Relaxed structures: GeSi5C5Sn

In GeSi5C5Sn, one C atom in 30 (site 2 of 3) was replaced by B, N or As. All runs used one cell of 72 atoms, in which the atoms and the lattice relaxed.

B substituting for C (site 2 of 3) in GeSi5C5Sn (P3), 1 in 30, spin-polarized, relaxed in r2SCAN:
{"group": "R3", "cell": {"a": 9.839, "c": 32.672}, "sites": [["B", "3a", 0, 0, 0.1065], ["C", "3a", 0, 0, 0.272], ["C", "3a", 0, 0, 0.4381], ["C", "3a", 0, 0, 0.6048], ["C", "3a", 0, 0, 0.7717], ["C", "3a", 0, 0, 0.938], ["C", "9b", 0.0001, 0.6663, 0.2632], ["C", "9b", 0.0004, 0.6623, 0.0963], ["C", "9b", 0.0916, 0.206, 0.3559], ["C", "9b", 0.0925, 0.206, 0.6894], ["C", "9b", 0.0929, 0.2063, 0.8559], ["C", "9b", 0.0931, 0.2062, 0.5225], ["C", "9b", 0.0932, 0.2075, 0.1907], ["C", "9b", 0.0947, 0.2078, 0.0217], ["Ge", "9b", 0.0001, 0.3343, 0.2731], ["Ge", "9b", 0.0032, 0.3363, 0.7732], ["Si", "3a", 0, 0, 0.1681], ["Si", "3a", 0, 0, 0.3328], ["Si", "3a", 0, 0, 0.4995], ["Si", "3a", 0, 0, 0.6661], ["Si", "3a", 0, 0, 0.833], ["Si", "3a", 0, 0, 0.9991], ["Si", "9b", 0.0003, 0.3341, 0.8435], ["Si", "9b", 0.0005, 0.3337, 0.6762], ["Si", "9b", 0.0813, 0.8742, 0.0792], ["Si", "9b", 0.0827, 0.8793, 0.7474], ["Si", "9b", 0.0831, 0.8794, 0.5806], ["Si", "9b", 0.0834, 0.8793, 0.9141], ["Si", "9b", 0.0839, 0.8791, 0.2482], ["Si", "9b", 0.0861, 0.8825, 0.4139], ["Sn", "9b", 0.0007, 0.6685, 0.1643], ["Sn", "9b", 0.0014, 0.6675, 0.3307]]}

B substituting for C (site 2 of 3) in GeSi5C5Sn (P3), 1 in 30, spin-polarized, relaxed in PBEsol:
{"group": "R3", "cell": {"a": 9.822, "c": 32.622}, "sites": [["B", "3a", 0, 0, 0.1066], ["C", "3a", 0, 0, 0.2722], ["C", "3a", 0, 0, 0.4383], ["C", "3a", 0, 0, 0.605], ["C", "3a", 0, 0, 0.7719], ["C", "3a", 0, 0, 0.9382], ["C", "9b", 0, 0.6662, 0.2633], ["C", "9b", 0.0004, 0.6623, 0.0964], ["C", "9b", 0.0919, 0.206, 0.3559], ["C", "9b", 0.0927, 0.2059, 0.6893], ["C", "9b", 0.0932, 0.2063, 0.8559], ["C", "9b", 0.0935, 0.2061, 0.5224], ["C", "9b", 0.0935, 0.2075, 0.1907], ["C", "9b", 0.095, 0.2077, 0.0215], ["Ge", "9b", 0.0001, 0.3344, 0.2731], ["Ge", "9b", 0.0036, 0.3368, 0.7733], ["Si", "3a", 0, 0, 0.168], ["Si", "3a", 0, 0, 0.3326], ["Si", "3a", 0, 0, 0.4992], ["Si", "3a", 0, 0, 0.6659], ["Si", "3a", 0, 0, 0.8327], ["Si", "3a", 0, 0, 0.9989], ["Si", "9b", 0.0002, 0.3341, 0.844], ["Si", "9b", 0.0006, 0.3337, 0.6766], ["Si", "9b", 0.0799, 0.8738, 0.0791], ["Si", "9b", 0.082, 0.879, 0.5805], ["Si", "9b", 0.0821, 0.8791, 0.7474], ["Si", "9b", 0.0824, 0.8789, 0.914], ["Si", "9b", 0.0829, 0.8787, 0.2482], ["Si", "9b", 0.0855, 0.8824, 0.4138], ["Sn", "9b", 0.0007, 0.6687, 0.1641], ["Sn", "9b", 0.0015, 0.6675, 0.3306]]}

N substituting for C (site 2 of 3) in GeSi5C5Sn (P3), 1 in 30, relaxed in r2SCAN:
{"group": "R3", "cell": {"a": 9.83, "c": 32.525}, "sites": [["C", "3a", 0, 0, 0.2715], ["C", "3a", 0, 0, 0.4384], ["C", "3a", 0, 0, 0.605], ["C", "3a", 0, 0, 0.7717], ["C", "3a", 0, 0, 0.9383], ["C", "9b", 0, 0.6665, 0.2629], ["C", "9b", 0.0015, 0.6673, 0.7632], ["C", "9b", 0.0916, 0.205, 0.0228], ["C", "9b", 0.0919, 0.2055, 0.6893], ["C", "9b", 0.0921, 0.2058, 0.5227], ["C", "9b", 0.0922, 0.2058, 0.856], ["C", "9b", 0.0925, 0.2058, 0.3561], ["C", "9b", 0.0926, 0.2061, 0.189], ["Ge", "9b", 0, 0.3336, 0.6064], ["Ge", "9b", 0.0001, 0.3341, 0.4398], ["N", "3a", 0, 0, 0.1037], ["Si", "3a", 0, 0, 0.1679], ["Si", "3a", 0, 0, 0.3329], ["Si", "3a", 0, 0, 0.4994], ["Si", "3a", 0, 0, 0.6661], ["Si", "3a", 0, 0, 0.8327], ["Si", "3a", 0, 0, 0.9992], ["Si", "9b", 0.0006, 0.3336, 0.3434], ["Si", "9b", 0.0006, 0.3337, 0.5099], ["Si", "9b", 0.0824, 0.8793, 0.414], ["Si", "9b", 0.0831, 0.8799, 0.7473], ["Si", "9b", 0.0832, 0.8792, 0.2476], ["Si", "9b", 0.0832, 0.8794, 0.9142], ["Si", "9b", 0.0835, 0.8797, 0.5809], ["Si", "9b", 0.0849, 0.8793, 0.0804], ["Sn", "9b", 0.0002, 0.6672, 0.6643], ["Sn", "9b", 0.0011, 0.6673, 0.4977]]}

N substituting for C (site 2 of 3) in GeSi5C5Sn (P3), 1 in 30, relaxed in PBEsol:
{"group": "R3", "cell": {"a": 9.818, "c": 32.44}, "sites": [["C", "3a", 0, 0, 0.2716], ["C", "3a", 0, 0, 0.4386], ["C", "3a", 0, 0, 0.6052], ["C", "3a", 0, 0, 0.7718], ["C", "3a", 0, 0, 0.9385], ["C", "9b", 0.0001, 0.6669, 0.5963], ["C", "9b", 0.0014, 0.6672, 0.7633], ["C", "9b", 0.0917, 0.2049, 0.0228], ["C", "9b", 0.0923, 0.2057, 0.5226], ["C", "9b", 0.0923, 0.2055, 0.6892], ["C", "9b", 0.0925, 0.2056, 0.8559], ["C", "9b", 0.0928, 0.2057, 0.3559], ["C", "9b", 0.0928, 0.2058, 0.1887], ["Ge", "9b", 0, 0.3338, 0.6064], ["Ge", "9b", 0.0003, 0.3326, 0.7732], ["N", "3a", 0, 0, 0.1042], ["Si", "3a", 0, 0, 0.1671], ["Si", "3a", 0, 0, 0.3326], ["Si", "3a", 0, 0, 0.4992], ["Si", "3a", 0, 0, 0.6659], ["Si", "3a", 0, 0, 0.8325], ["Si", "3a", 0, 0, 0.999], ["Si", "9b", 0.0006, 0.3337, 0.5104], ["Si", "9b", 0.0006, 0.3336, 0.3439], ["Si", "9b", 0.0811, 0.8788, 0.414], ["Si", "9b", 0.0817, 0.8788, 0.9141], ["Si", "9b", 0.0818, 0.8793, 0.7473], ["Si", "9b", 0.0819, 0.8788, 0.2474], ["Si", "9b", 0.0823, 0.8794, 0.5809], ["Si", "9b", 0.0843, 0.8791, 0.0805], ["Sn", "9b", 0.0002, 0.6664, 0.3308], ["Sn", "9b", 0.0013, 0.6674, 0.4976]]}

As substituting for C (site 2 of 3) in GeSi5C5Sn (P3), 1 in 30, relaxed in r2SCAN:
{"group": "R3", "cell": {"a": 9.892, "c": 32.843}, "sites": [["As", "3a", 0, 0, 0.1067], ["C", "3a", 0, 0, 0.2724], ["C", "3a", 0, 0, 0.438], ["C", "3a", 0, 0, 0.6047], ["C", "3a", 0, 0, 0.7714], ["C", "3a", 0, 0, 0.9382], ["C", "9b", 0.0001, 0.6561, 0.0957], ["C", "9b", 0.0015, 0.668, 0.5964], ["C", "9b", 0.0897, 0.2059, 0.3559], ["C", "9b", 0.0915, 0.2055, 0.8561], ["C", "9b", 0.0918, 0.2058, 0.6893], ["C", "9b", 0.0924, 0.2055, 0.5225], ["C", "9b", 0.0937, 0.2097, 0.1922], ["C", "9b", 0.0962, 0.2099, 0.0207], ["Ge", "9b", 0.0021, 0.3338, 0.6061], ["Ge", "9b", 0.0035, 0.3345, 0.7736], ["Si", "3a", 0, 0, 0.1768], ["Si", "3a", 0, 0, 0.3331], ["Si", "3a", 0, 0, 0.4993], ["Si", "3a", 0, 0, 0.666], ["Si", "3a", 0, 0, 0.8329], ["Si", "3a", 0, 0, 0.9992], ["Si", "9b", 0.0002, 0.3329, 0.6756], ["Si", "9b", 0.0004, 0.3337, 0.1773], ["Si", "9b", 0.0819, 0.8792, 0.7471], ["Si", "9b", 0.0826, 0.8794, 0.914], ["Si", "9b", 0.083, 0.8798, 0.5804], ["Si", "9b", 0.0845, 0.8779, 0.2494], ["Si", "9b", 0.0906, 0.8868, 0.4139], ["Si", "9b", 0.0942, 0.8591, 0.0766], ["Sn", "9b", 0, 0.6673, 0.1643], ["Sn", "9b", 0.0045, 0.6692, 0.3301]]}

As substituting for C (site 2 of 3) in GeSi5C5Sn (P3), 1 in 30, relaxed in PBEsol:
{"group": "R3", "cell": {"a": 9.877, "c": 32.776}, "sites": [["As", "3a", 0, 0, 0.1069], ["C", "3a", 0, 0, 0.2725], ["C", "3a", 0, 0, 0.4382], ["C", "3a", 0, 0, 0.6049], ["C", "3a", 0, 0, 0.7716], ["C", "3a", 0, 0, 0.9383], ["C", "9b", 0.0018, 0.6681, 0.5964], ["C", "9b", 0.0114, 0.678, 0.4292], ["C", "9b", 0.0899, 0.2058, 0.3558], ["C", "9b", 0.0919, 0.2055, 0.8559], ["C", "9b", 0.092, 0.2056, 0.6892], ["C", "9b", 0.093, 0.2054, 0.5223], ["C", "9b", 0.0945, 0.2102, 0.1921], ["C", "9b", 0.0964, 0.2098, 0.0204], ["Ge", "9b", 0.0022, 0.3337, 0.6061], ["Ge", "9b", 0.0046, 0.335, 0.7738], ["Si", "3a", 0, 0, 0.1769], ["Si", "3a", 0, 0, 0.3329], ["Si", "3a", 0, 0, 0.499], ["Si", "3a", 0, 0, 0.6657], ["Si", "3a", 0, 0, 0.8327], ["Si", "3a", 0, 0, 0.999], ["Si", "9b", 0.0001, 0.3329, 0.5111], ["Si", "9b", 0.0004, 0.3329, 0.6759], ["Si", "9b", 0.0808, 0.879, 0.747], ["Si", "9b", 0.0817, 0.8791, 0.914], ["Si", "9b", 0.0818, 0.8794, 0.5803], ["Si", "9b", 0.0835, 0.8773, 0.2495], ["Si", "9b", 0.0906, 0.8874, 0.4139], ["Si", "9b", 0.0934, 0.8581, 0.0765], ["Sn", "9b", 0.0009, 0.6667, 0.8308], ["Sn", "9b", 0.0046, 0.6694, 0.33]]}
